Relaxed structures: Cu3AsS4

In Cu3AsS4, one As atom in 4 was replaced by Co, Zn or Se. All runs used one cell of 32 atoms, in which the atoms and the lattice relaxed.

Co substituting for As in Cu3AsS4 (Pmn21), 1 in 4, relaxed in r2SCAN:
32
Lattice="0 6.3573 6.093 0 -6.3588 6.0946 7.331 0.0007 -6.0938" pbc="T T T"
S 5.565 2.095 -2.325
Cu 5.468 2.107 -0.084
Cu 5.556 -4.328 -0.036
As 3.671 -1.084 0.003
S 5.499 -2.165 0.757
S 1.827 -2.13 0.757
S 3.662 1.018 0.781
S 5.504 4.228 0.756
Cu 1.766 -2.072 3.033
Cu 5.476 -2.142 3.026
Cu 1.855 4.216 3.025
Cu 5.565 4.286 3.032
Cu 3.689 -5.307 3.058
Co 0 1.114 3.092
Cu 3.642 1.051 3.057
S 1.823 -4.214 3.805
S 3.65 -1.095 3.844
S 0 -0.89 3.776
S 1.766 2.094 3.769
S 5.508 2.144 3.804
S 3.681 5.263 3.844
Cu 0 -1.055 6.021
Cu 1.863 2.107 6.01
Cu 1.775 -4.328 6.058
As 3.66 -1.084 6.097
Cu 0 5.44 6.071
S 1.832 -2.165 6.851
S 3.669 1.017 6.875
S 0 1.096 6.877
S 0 -5.255 7.06
As 0 1.059 9.109
S 0 -1.034 9.902

Co substituting for As in Cu3AsS4 (Pmn21), 1 in 4, relaxed in PBEsol:
32
Lattice="0 6.3008 6.0477 0 -6.3063 6.0535 7.2741 0.0028 -6.0506" pbc="T T T"
S 5.522 2.078 -2.307
Cu 5.427 2.095 -0.079
Cu 5.51 -4.295 -0.034
As 3.645 -1.07 0.003
S 5.483 -2.167 0.761
S 1.782 -2.118 0.761
S 3.634 1.048 0.787
S 5.492 4.186 0.758
Cu 3.657 -5.259 3.037
Cu 1.756 -2.06 3.01
Cu 5.436 -2.119 3.003
Cu 3.617 1.045 3.034
Cu 1.839 4.184 3
Cu 5.519 4.243 3.007
Co 0 1.095 3.074
S 1.752 2.076 3.744
S 1.834 -4.168 3.791
S 3.62 -1.081 3.781
S 0 -0.895 3.757
S 5.441 2.136 3.788
S 3.655 5.223 3.778
Cu 1.764 -4.298 6.017
Cu 0 -1.057 5.987
Cu 1.847 2.092 5.971
Cu 0 5.389 6.023
As 3.629 -1.073 6.054
S 1.791 -2.17 6.812
S 3.64 1.045 6.837
S 0 1.076 6.79
S 0 -5.213 7.015
As 0 1.04 9.038
S 0 -1.066 9.843

Co substituting for As in Cu3AsS4 (Pmn21), 1 in 4, relaxed in r2SCAN+rVV10:
32
Lattice="0 6.3274 6.0728 0 -6.3295 6.075 7.2966 0.001 -6.0739" pbc="T T T"
S 5.535 2.089 -2.315
Cu 5.44 2.098 -0.083
Cu 5.53 -4.311 -0.039
As 3.654 -1.079 0.003
S 5.476 -2.16 0.756
S 1.813 -2.121 0.756
S 3.645 1.017 0.783
S 5.484 4.207 0.754
Cu 3.668 -5.283 3.048
Cu 1.756 -2.063 3.02
Cu 5.449 -2.128 3.013
Cu 3.628 1.045 3.047
Cu 1.847 4.2 3.012
Cu 5.541 4.265 3.018
Co 0 1.112 3.087
S 1.816 -4.193 3.794
S 3.631 -1.09 3.83
S 0 -0.886 3.768
S 1.762 2.088 3.759
S 5.48 2.136 3.793
S 3.666 5.239 3.829
Cu 1.767 -4.313 6.034
Cu 0 -1.054 6.004
Cu 1.857 2.097 5.991
Cu 0 5.416 6.048
As 3.642 -1.08 6.077
S 1.82 -2.161 6.83
S 0 1.089 6.848
S 3.652 1.016 6.857
S 0 -5.231 7.041
As 0 1.051 9.076
S 0 -1.035 9.871

Co substituting for As in Cu3AsS4 (Pmn21), 1 in 4, relaxed in HSE06:
32
Lattice="0 6.406 6.1253 0 -6.4049 6.1243 7.3862 -0.0005 -6.1248" pbc="T T T"
S 5.622 2.099 -2.358
Cu 5.501 2.102 -0.094
Cu 5.594 -4.37 -0.033
As 3.699 -1.107 0.008
S 5.504 -2.156 0.737
S 1.885 -2.137 0.735
S 5.501 4.269 0.735
S 3.688 0.96 0.768
Cu 1.768 -2.075 3.045
Cu 5.52 -2.146 3.041
Cu 1.866 4.259 3.041
Cu 5.618 4.331 3.045
Cu 3.706 -5.382 3.082
Cu 3.68 1.023 3.083
Co 0 1.152 3.114
S 1.788 -4.262 3.803
S 0 -0.834 3.775
S 1.765 2.1 3.767
S 5.599 2.144 3.804
S 3.673 -1.129 3.921
S 3.713 5.276 3.922
Cu 1.885 2.103 6.031
Cu 1.792 -4.369 6.092
As 3.688 -1.106 6.133
Cu 0 -1.016 6.052
Cu 0 5.509 6.118
S 1.882 -2.155 6.861
S 3.698 0.961 6.893
S 0 1.136 6.96
S 0 -5.275 7.142
As 0 1.081 9.162
S 0 -0.974 9.941

Zn substituting for As in Cu3AsS4 (Pmn21), 1 in 4, relaxed in r2SCAN:
32
Lattice="0 6.3828 6.1416 0 -6.3943 6.1537 7.3545 0.0058 -6.1476" pbc="T T T"
S 5.489 2.17 -2.281
Cu 5.535 -4.294 -0.058
As 3.68 -1.07 0.005
Cu 5.5 2.125 -0.045
S 5.501 -2.177 0.791
S 1.831 -2.127 0.788
S 3.661 1.046 0.798
S 5.523 4.261 0.782
Zn 0 1.078 3.05
Cu 3.72 -5.35 3.069
Cu 1.808 -2.107 3.071
Cu 5.488 -2.136 3.064
Cu 3.634 1.039 3.063
Cu 1.867 4.253 3.058
Cu 5.547 4.281 3.065
S 1.857 -4.261 3.817
S 5.498 2.128 3.811
S 0 -1.066 3.877
S 3.655 -1.082 3.874
S 1.866 2.164 3.867
S 3.7 5.306 3.868
Cu 1.82 -4.3 6.09
Cu 0 -1.079 6.111
Cu 1.855 2.119 6.102
Cu 0 5.395 6.101
As 3.674 -1.076 6.153
S 0 -5.283 6.914
S 1.853 -2.183 6.939
S 3.693 1.041 6.946
S 0 1.079 6.924
As 0 1.061 9.201
S 0 -1.072 9.966

Zn substituting for As in Cu3AsS4 (Pmn21), 1 in 4, relaxed in PBEsol:
32
Lattice="0 6.3312 6.0966 0 -6.3413 6.1071 7.2973 0.005 -6.1018" pbc="T T T"
S 5.445 2.155 -2.26
Cu 5.49 -4.259 -0.06
As 3.653 -1.058 0.003
Cu 5.459 2.107 -0.038
S 5.486 -2.174 0.794
S 1.793 -2.124 0.791
S 3.634 1.073 0.8
S 5.505 4.212 0.786
Cu 3.687 -5.302 3.042
Cu 1.798 -2.091 3.043
Cu 5.446 -2.113 3.038
Cu 3.61 1.035 3.037
Zn 0 1.064 3.028
Cu 1.851 4.224 3.033
Cu 5.5 4.245 3.038
S 1.867 -4.21 3.801
S 3.626 -1.068 3.809
S 1.853 2.15 3.842
S 5.43 2.126 3.796
S 3.671 5.268 3.804
S 0 -1.067 3.855
Cu 1.807 -4.264 6.042
Cu 0 -1.074 6.076
As 3.644 -1.063 6.105
Cu 1.839 2.102 6.064
Cu 0 5.339 6.055
S 0 1.064 6.845
S 0 -5.247 6.856
S 1.811 -2.179 6.896
S 3.663 1.068 6.902
As 0 1.052 9.137
S 0 -1.093 9.905

Zn substituting for As in Cu3AsS4 (Pmn21), 1 in 4, relaxed in r2SCAN+rVV10:
32
Lattice="0 6.3555 6.1189 0 -6.3679 6.1318 7.3135 0.0062 -6.1254" pbc="T T T"
S 5.46 2.163 -2.271
Cu 5.503 -4.276 -0.063
As 3.66 -1.065 0.005
Cu 5.468 2.114 -0.044
S 5.474 -2.172 0.791
S 1.816 -2.122 0.787
S 3.64 1.047 0.799
S 5.497 4.24 0.78
Cu 3.614 1.034 3.05
Zn 0 1.069 3.039
Cu 1.856 4.237 3.044
Cu 5.514 4.264 3.048
Cu 3.699 -5.327 3.056
Cu 1.799 -2.097 3.054
Cu 5.457 -2.125 3.051
S 1.851 -4.237 3.805
S 5.462 2.124 3.799
S 0 -1.064 3.868
S 3.635 -1.075 3.859
S 1.854 2.157 3.854
S 3.678 5.286 3.852
Cu 1.81 -4.282 6.062
Cu 0 -1.077 6.095
As 3.654 -1.071 6.131
Cu 1.846 2.107 6.081
Cu 0 5.37 6.073
S 0 -5.264 6.891
S 1.84 -2.179 6.917
S 3.673 1.041 6.924
S 0 1.072 6.898
As 0 1.057 9.168
S 0 -1.072 9.932

Zn substituting for As in Cu3AsS4 (Pmn21), 1 in 4, relaxed in HSE06:
32
Lattice="0 6.4113 6.1666 0 -6.4447 6.2013 7.397 0.0167 -6.1839" pbc="T T T"
S 5.518 2.186 -2.299
Cu 5.575 -4.338 -0.075
Cu 5.512 2.122 -0.059
As 3.698 -1.086 0.023
S 5.482 -2.171 0.782
S 1.878 -2.116 0.77
S 3.674 0.987 0.797
S 5.519 4.312 0.753
Cu 3.742 -5.408 3.123
Cu 5.493 -2.156 3.09
Cu 1.8 -2.112 3.09
Cu 3.655 1.02 3.106
Zn 0 1.09 3.06
Cu 1.904 4.272 3.073
Cu 5.597 4.316 3.072
S 1.82 -4.314 3.81
S 5.577 2.114 3.792
S 0 -1.051 3.908
S 1.879 2.17 3.885
S 3.662 -1.113 3.973
S 3.735 5.315 3.955
Cu 1.822 -4.355 6.108
Cu 1.885 2.106 6.125
Cu 0 5.471 6.109
Cu 0 -1.078 6.15
As 3.699 -1.103 6.207
S 0 -5.299 6.983
S 1.915 -2.188 6.966
S 3.723 0.97 6.981
S 0 1.097 7.019
As 0 1.048 9.241
S 0 -1.045 9.986

Se substituting for As in Cu3AsS4 (Pmn21), 1 in 4, relaxed in r2SCAN:
32
Lattice="0 6.4258 6.1716 0 -6.4059 6.1508 7.4066 -0.0099 -6.1612" pbc="T T T"
S 5.426 2.226 -2.225
Cu 5.547 -4.308 -0.095
As 3.703 -1.082 0.005
Cu 5.534 2.124 0.001
S 5.528 -2.182 0.775
S 1.849 -2.138 0.776
S 3.684 1.02 0.8
S 5.558 4.278 0.786
Cu 3.729 -5.373 3.067
Cu 1.836 -2.096 3.054
Cu 5.517 -2.113 3.053
Cu 3.677 1.042 3.077
Se 0 1.069 3.053
Cu 1.889 4.303 3.064
Cu 5.57 4.32 3.064
S 1.866 -4.262 3.795
S 5.541 2.154 3.806
S 0 -1.122 3.931
S 3.682 -1.082 3.9
S 1.98 2.236 3.936
S 3.725 5.334 3.911
Cu 1.86 -4.298 6.067
Cu 0 5.393 6.096
As 3.703 -1.072 6.166
Cu 0 -1.043 6.183
Cu 1.872 2.134 6.162
S 0 -5.302 6.765
S 1.879 -2.172 6.936
S 3.723 1.03 6.961
S 0 1.12 6.978
As 0 1.099 9.241
S 0 -1.04 9.961

Se substituting for As in Cu3AsS4 (Pmn21), 1 in 4, relaxed in PBEsol:
32
Lattice="0 6.3686 6.1298 0 -6.3505 6.1107 7.3479 -0.0091 -6.1203" pbc="T T T"
S 5.381 2.208 -2.201
Cu 5.494 -4.267 -0.094
As 3.674 -1.072 0.001
Cu 5.493 2.105 0.014
S 5.514 -2.178 0.78
S 1.804 -2.132 0.783
S 3.654 1.048 0.8
S 5.543 4.228 0.793
Cu 3.704 -5.331 3.037
Cu 1.818 -2.077 3.035
Cu 5.478 -2.093 3.027
Cu 3.644 1.029 3.047
Se 0 1.078 3.032
Cu 1.87 4.267 3.036
Cu 5.53 4.282 3.044
S 1.887 -4.209 3.78
S 3.653 -1.072 3.835
S 5.461 2.15 3.79
S 3.695 5.288 3.845
S 0 -1.124 3.919
S 1.967 2.217 3.92
Cu 1.853 -4.258 6.026
As 3.674 -1.062 6.121
Cu 0 -1.039 6.15
Cu 1.855 2.114 6.135
Cu 0 5.33 6.056
S 0 -5.261 6.69
S 1.834 -2.169 6.9
S 0 1.1 6.913
S 3.694 1.057 6.92
As 0 1.09 9.192
S 0 -1.067 9.908

Se substituting for As in Cu3AsS4 (Pmn21), 1 in 4, relaxed in r2SCAN+rVV10:
32
Lattice="0 6.3956 6.1553 0 -6.3753 6.134 7.365 -0.0102 -6.1446" pbc="T T T"
S 5.398 2.217 -2.215
Cu 5.508 -4.286 -0.102
As 3.682 -1.076 0.005
Cu 5.504 2.113 0.004
S 5.499 -2.178 0.776
S 1.832 -2.129 0.777
S 3.662 1.021 0.801
S 5.533 4.256 0.788
Cu 1.823 -2.082 3.042
Cu 5.487 -2.102 3.04
Se 0 1.067 3.041
Cu 3.712 -5.352 3.054
Cu 3.653 1.033 3.064
Cu 1.878 4.284 3.051
Cu 5.542 4.303 3.052
S 1.863 -4.238 3.783
S 5.502 2.147 3.794
S 0 -1.121 3.934
S 3.661 -1.077 3.889
S 1.967 2.227 3.93
S 3.704 5.309 3.9
Cu 1.857 -4.276 6.042
As 3.683 -1.066 6.149
Cu 1.861 2.123 6.149
Cu 0 5.366 6.079
Cu 0 -1.04 6.174
S 0 -5.272 6.734
S 1.866 -2.167 6.921
S 3.703 1.031 6.946
S 0 1.112 6.961
As 0 1.096 9.219
S 0 -1.039 9.938

Se substituting for As in Cu3AsS4 (Pmn21), 1 in 4, relaxed in HSE06:
32
Lattice="0 6.4728 6.1766 0 -6.4627 6.1661 7.4637 -0.0051 -6.1714" pbc="T T T"
S 5.537 2.21 -2.298
Cu 5.59 -4.367 -0.073
As 3.733 -1.112 0.013
Cu 5.575 2.119 -0.036
S 1.918 -2.152 0.742
S 5.531 -2.173 0.746
S 5.545 4.315 0.748
S 3.725 0.951 0.776
Cu 3.732 -5.45 3.096
Cu 1.843 -2.101 3.051
Cu 5.578 -2.12 3.064
Cu 3.732 1.018 3.102
Se 0 1.107 3.085
Cu 1.886 4.348 3.07
Cu 5.621 4.367 3.056
S 1.812 -4.305 3.802
S 5.651 2.163 3.807
S 0 -1.046 3.886
S 1.926 2.215 3.874
S 3.718 -1.127 3.972
S 3.746 5.341 3.978
Cu 1.874 -4.362 6.098
Cu 1.889 2.124 6.135
Cu 0 5.486 6.131
As 3.731 -1.107 6.184
Cu 0 -1.008 6.175
S 0 -5.323 6.924
S 1.933 -2.168 6.917
S 3.738 0.956 6.947
S 0 1.152 7.043
As 0 1.115 9.254
S 0 -0.965 9.985
